Computed properties of SrGeN2 (P21/c)

The starting structure is a calculated one from the Open Quantum Materials Database.

HSE06: hybrid DFT (our DFT code), gave the structure
r2SCAN: meta-GGA DFT (our DFT code), relaxed for itself
r2SCAN+SOC: meta-GGA DFT (our DFT code), at the HSE06 geometry
PET-MAD-S 1.6: machine-learned potential, relaxed for itself

Computing times, on virtual CPUs of a shared AMD EPYC server
Method | k-points | One run
HSE06 (our DFT code) | 5×3×5 | 67 s on 4 CPUs
HSE06 (VASP) | 3×2×3 | not given
r2SCAN (our DFT code) | 5×3×5 | 98 s on 1 CPU
SCAN+rVV10 (VASP) | 5×3×5 | not given
r2SCAN+SOC (our DFT code) | 5×3×5 | 1.8 min on 2 CPUs
HSE12s+SOC (our DFT code) | 3×2×3 | 5.1 min on 4 CPUs
PET-MAD-S 1.6 | n/a | under 1 s on 1 CPU
One run is the wall time to compute the 16-atom cell from scratch, at fixed geometry with those k-points, plus any analysis of its bands, orbitals and charges, which differs between methods. Semilocal runs correct the energies, forces and stresses of HSE06 (VASP) for a coarse k-mesh, and a single run's time leaves them out.

Band gap (eV): HSE06 gives 3.95, r2SCAN gives 3.20, r2SCAN+SOC gives 3.22
Formation energy (eV/atom): HSE06 gives −0.564, r2SCAN gives −0.707, PET-MAD-S 1.6 gives −0.743
Volume per atom (Å³): HSE06 gives 15.19, r2SCAN gives 15.20, PET-MAD-S 1.6 gives 15.22
Bulk modulus (GPa): PET-MAD-S 1.6 gives 100
Harmonic-mean electron mass (m_e): r2SCAN gives 0.314, r2SCAN+SOC gives 0.316
Shear modulus (GPa): PET-MAD-S 1.6 gives 32
Debye temperature from elasticity (K): PET-MAD-S 1.6 gives 337
Highest TO phonon at Γ (cm⁻¹): PET-MAD-S 1.6 gives 852

In HSE06 the gap is indirect. In VASP, HSE06 gives a formation energy of −0.614 eV/atom.

At 0 K, PBEsol in our DFT code finds no imaginary vibration at the zone centre.

The crystal is monoclinic, P21/c (No. 14), with a = 5.978 Å, b = 7.758 Å, c = 5.619 Å, β = 111.2°. Its sites are N 4e (0.276, 0.420, 0.427), 4e (0.294, 0.683, 0.061); Ge 4e (0.602, 0.144, 0.093); Sr 4e (0.154, 0.095, 0.324). Sr has 4 N at 2.51 to 2.80 Å; Ge has 4 N at 1.83 to 1.91 Å.